Relaxed structures: Sc3Mn2IrSnGe2

A uniaxial stress strained Sc3Mn2IrSnGe2 along [010]. Positive strain is tensile. Indices refer to the conventional cell of the ordered crystal (Amm2). The atoms and the rest of the lattice relaxed, so that the only stress is the imposed one.

Sc3Mn2IrSnGe2 (Amm2), spin-polarized, relaxed in PBEsol (GPAW):
{"group": "Amm2", "cell": {"a": 4.095, "b": 11.399, "c": 6.546}, "sites": [["Ge", "4e", 0.5, 0.1682, 0.9339], ["Ir", "2b", 0.5, 0, 0.6753], ["Mn", "4e", 0.5, 0.1229, 0.3095], ["Sc", "2a", 0, 0, 0.9741], ["Sc", "4d", 0, 0.2164, 0.6498], ["Sn", "2a", 0, 0, 0.4152]]}

Sc3Mn2IrSnGe2 (Amm2), +1.5% uniaxial strain along [010], spin-polarized, relaxed in PBEsol (GPAW):
{"group": "Amm2", "cell": {"a": 4.069, "b": 11.57, "c": 6.538}, "sites": [["Ge", "4e", 0.5, 0.1679, 0.934], ["Ir", "2b", 0.5, 0, 0.6772], ["Mn", "4e", 0.5, 0.1248, 0.3114], ["Sc", "2a", 0, 0, 0.9736], ["Sc", "4d", 0, 0.2149, 0.6475], ["Sn", "2a", 0, 0, 0.4145]]}

Sc3Mn2IrSnGe2 (Amm2), +3% uniaxial strain along [010], spin-polarized, relaxed in PBEsol (GPAW):
{"group": "Amm2", "cell": {"a": 4.042, "b": 11.741, "c": 6.535}, "sites": [["Ge", "4e", 0.5, 0.1675, 0.9342], ["Ir", "2b", 0.5, 0, 0.6791], ["Mn", "4e", 0.5, 0.1267, 0.3129], ["Sc", "2a", 0, 0, 0.9731], ["Sc", "4d", 0, 0.2136, 0.6456], ["Sn", "2a", 0, 0, 0.4137]]}

Sc3Mn2IrSnGe2 (Amm2), +4.5% uniaxial strain along [010], spin-polarized, relaxed in PBEsol (GPAW):
{"group": "Amm2", "cell": {"a": 4.012, "b": 11.912, "c": 6.535}, "sites": [["Ge", "4e", 0.5, 0.167, 0.9344], ["Ir", "2b", 0.5, 0, 0.6806], ["Mn", "4e", 0.5, 0.1289, 0.3143], ["Sc", "2a", 0, 0, 0.9726], ["Sc", "4d", 0, 0.2123, 0.6438], ["Sn", "2a", 0, 0, 0.4128]]}

Sc3Mn2IrSnGe2 (Amm2), +4.5% uniaxial strain along [010], other dimensions held, spin-polarized, relaxed in PBEsol (GPAW):
{"group": "Amm2", "cell": {"a": 4.095, "b": 11.912, "c": 6.546}, "sites": [["Ge", "4e", 0.5, 0.1667, 0.9336], ["Ir", "2b", 0.5, 0, 0.6791], ["Mn", "4e", 0.5, 0.1271, 0.3156], ["Sc", "2a", 0, 0, 0.9692], ["Sc", "4d", 0, 0.214, 0.6449], ["Sn", "2a", 0, 0, 0.4145]]}
